Crystal record: Sr4AuGa (P4/mmm)

The starting structure is a calculated one from the Alexandria database (agm005859437).

Method
We optimised the atoms and lattice with plane-wave r2SCAN, keeping the symmetry. For comparison we relaxed it with the hybrid HSE06.

Computing times, on virtual CPUs of a shared AMD EPYC server
Method | k-points | One run
r2SCAN | 9×9×3 | 48 s on 1 CPU
r2SCAN+SOC | 9×9×3 | 1.7 min on 6 CPUs
HSE06 | 7×7×3 | 56 s on 4 CPUs
One run is the wall time to compute the 6-atom cell from scratch, at fixed geometry with those k-points, plus any analysis of its bands, orbitals and charges, which differs between methods.

The plasma energy is the unscreened one, from the bands' slopes on the Fermi surface, which was sampled on a fine grid of its own, and not on the k-mesh. It is not the plasmon's energy, which is shifted by transitions between bands. Among metals that have been measured, Drude fits to optical data mostly come within 10% of such values for simple and noble metals. They are up to about 40% lower for transition metals and their compounds, and lower still for strongly correlated ones. The mean over directions is a root mean square. Spin-orbit coupling can matter with Au: in tests on metals with 5d elements, it lowered the plasma energy by 5% typically and 17% at most. The resistivity is only the part that phonons cause in a perfect, ordered crystal, by the Boltzmann equation with harmonic phonons and no thermal expansion. In tests, half of 74 compounds measured 1.1 to 2 times r2SCAN's value, or 1.2 to 2.1 times PBEsol's, in part from their defects. A quarter measured more, carbides often several times as much, and a few about a third less than was computed. Spin-orbit coupling is left out, and can matter with Au: in tests with Ta, W, Re, Ir and Pt, leaving it out put the resistivity 4 to 36% low. The mean over directions is the inverse of the mean conductivity, and is near a polycrystal's value. HSE06 tends to make a metal's bands too wide and its moments too large, so a GGA is often nearer to measurement.

Properties
Property | Method and value
Formation energy (eV/atom) | r2SCAN gives −0.425, HSE06 gives −0.370
Volume per atom (Å³) | r2SCAN gives 36.88, HSE06 gives 37.61
Resistivity from phonons at 300 K (mean over directions), in μΩ cm | r2SCAN gives 36.7
Drude plasma energy (mean over directions), in eV | r2SCAN gives 3.45

It has no band gap in r2SCAN. It has none in HSE06 either.

Stability
At 0 K, r2SCAN finds no imaginary vibration in a supercell of 108 atoms.

Structure
The crystal is tetragonal (P4/mmm). Its primitive cell in extended XYZ format, in Å:
6
Lattice="3.891 0 0 0 3.891 0 0 0 14.6157" pbc="T T T"
Ga 1.945 1.945 7.308
Sr 0 0 5.418
Sr 0 0 9.198
Sr 1.945 1.945 1.807
Sr 1.945 1.945 12.809
Au 0 0 0